Computed properties of Au10CoNi (I4/mmm)

Au10CoNi was built from Pt5Ni (P4/mmm) by replacing Pt by Ir, then replacing 50% of the Ni by Co in an ordered pattern, then replacing Ir by Au.

The geometry is from r2SCAN (our DFT code, 500 eV cutoff) under symmetry constraints. Values from PBEsol (our DFT code) and the machine-learned potential PET-OMat-S follow a separate relaxation.

Computing times, on virtual CPUs of a shared AMD EPYC server
Method | k-points | One run
r2SCAN (our DFT code) | 8×8×8 | 2.8 min on 2 CPUs
PBEsol (our DFT code) | 8×8×8 | 85 s on 2 CPUs
r2SCAN (our DFT code, second run) | 8×8×8 | 1.8 min on 2 CPUs
TASK (VASP) | 8×8×8 | not given
PET-OMat-S | n/a | under 1 s on 1 CPU
PBEsol+DMFT (w2dynamics) | 8×8×8 | not given
One run is the wall time to compute the 12-atom cell from scratch, at fixed geometry with those k-points, plus any analysis of its bands, orbitals and charges, which differs between methods. DMFT's k-points and times are for primitive cells, which can have fewer atoms, and one run covers its bands and all the iterations of its loop.

r2SCAN tends to overstate a metal's moments. The density of states is a broadened average over interpolated bands, and can be 20% or more from the value at the Fermi level itself. Bulk Au10CoNi was computed with parallel spins. At its relaxed geometry under PBEsol, the lower of two antiparallel starts ends about 25 meV per magnetic atom lower, so the moment, gap and stability given are not the ground state's. That test may not hold for r2SCAN, which finds much larger moments.

Tetragonal, I4/mmm (No. 139), with a = 4.056 Å, c = 24.093 Å
Co 2a (0, 0, 0)
Ni 2b (0, 0, 1/2)
Au 4d (0, 1/2, 1/4), 4e (0, 0, 0.1623), 4e (0, 0, 0.3390), 8g (0, 1/2, 0.0723)

Property | Method and value
Formation energy (eV/atom) | r2SCAN gives 0.046, PBEsol gives 0.069, PET-OMat-S gives 0.058
Spin moment per atom (μB) | r2SCAN gives 0.22, PBEsol gives 0.17
Volume per atom (Å³) | r2SCAN gives 16.52, PBEsol gives 15.95, PET-OMat-S gives 16.78
Bulk modulus (GPa) | PBEsol gives 178, PET-OMat-S gives 136
Density of states within 0.4 eV of E_F (states/eV per atom) | r2SCAN gives 0.42, PBEsol gives 0.66
Shear modulus (GPa) | PBEsol gives 32, PET-OMat-S gives 14

It has no band gap in r2SCAN. Dynamical mean-field theory (PBEsol+DMFT in w2dynamics; U = 7.3 eV and J = 0.88 eV on Co d; U = 8.5 eV and J = 0.93 eV on Ni d) describes the paramagnet at 600 K. Such results depend on U and J. The paramagnet is a metal whose carriers scatter off the localised d electrons of Co, so no mass enhancement is given. It has unscreened d moments of up to 1.8 μB.

At 0 K, r2SCAN finds no imaginary vibration at the zone centre. In r2SCAN it is unstable against its elements.